Relaxed structures: HfS2

The amount of Al in HfS2 was varied, by putting it in place of one Hf atom in cells of 30 and 12 atoms. In each cell the atoms and the lattice relaxed.

HfS2 (I-42d), relaxed in r2SCAN (VASP) (doubtful):
{"group": "I-42d", "cell": {"a": 5.877, "c": 10.528}, "sites": [["Hf", "4a", 0, 0, 0], ["S", "8d", 0.2283, 0.75, 0.125]]}

Al substituting for Hf in HfS2 (I-42d), 10% Al, spin-polarized, relaxed in r2SCAN (VASP):
{"group": "I-4", "cell": {"a": 12.935, "c": 10.581}, "sites": [["Al", "2b", 0, 0, 0.5], ["Hf", "2c", 0, 0.5, 0.25], ["Hf", "8g", 0.099, 0.8075, 0.7466], ["Hf", "8g", 0.1022, 0.3004, 0.996], ["S", "8g", 0.0422, 0.6605, 0.864], ["S", "8g", 0.0445, 0.1336, 0.6247], ["S", "8g", 0.052, 0.6428, 0.3777], ["S", "8g", 0.0544, 0.1546, 0.1198], ["S", "8g", 0.2429, 0.7541, 0.6208]]}

Al substituting for Hf in HfS2 (I-42d), 10% Al, spin-polarized, relaxed in PBE (GPAW):
{"group": "I-4", "cell": {"a": 13.469, "c": 10.505}, "sites": [["Al", "2b", 0, 0, 0.5], ["Hf", "2d", 0, 0.5, 0.75], ["Hf", "8g", 0.0986, 0.8071, 0.2529], ["Hf", "8g", 0.1029, 0.3004, 0.0047], ["S", "8g", 0.0378, 0.665, 0.1383], ["S", "8g", 0.0391, 0.1307, 0.3738], ["S", "8g", 0.0553, 0.6374, 0.6227], ["S", "8g", 0.0607, 0.1565, 0.8819], ["S", "8g", 0.237, 0.7524, 0.3799]]}

Al substituting for Hf in HfS2 (I-42d), 25% Al, spin-polarized, relaxed in r2SCAN (VASP):
12
Lattice="2.6872 2.8076 5.3351 -2.6872 -2.8076 5.3351 5.6522 -5.8965 0" pbc="T T T"
Hf 5.583 -3.019 2.867
S 1.045 -1.756 3.976
S 4.103 -4.421 4.111
Hf 2.617 -3.039 5.341
Hf -2.478 -2.717 5.341
S 4.005 -1.448 6.382
S 1.508 1.308 6.382
S 1.468 -4.366 6.971
S -1.329 -1.39 6.971
Al 2.757 -0.07 7.592
S 1.781 -1.192 9.311
S 4.375 -4.424 9.446

Al substituting for Hf in HfS2 (I-42d), 25% Al, spin-polarized, relaxed in PBE (GPAW):
12
Lattice="2.7859 2.8878 5.3171 -2.7859 -2.8878 5.3171 5.9058 -6.1091 0" pbc="T T T"
Hf 5.822 -3.138 2.849
S 1.138 -1.898 3.98
S 4.31 -4.524 4.107
Hf 2.775 -3.145 5.318
Hf -2.608 -2.797 5.318
S 4.119 -1.487 6.356
S 1.62 1.32 6.356
S 4.443 -7.533 6.933
S 1.63 -4.519 6.933
Al 2.869 -0.083 7.569
S 1.815 -1.156 9.297
S 4.548 -4.64 9.424
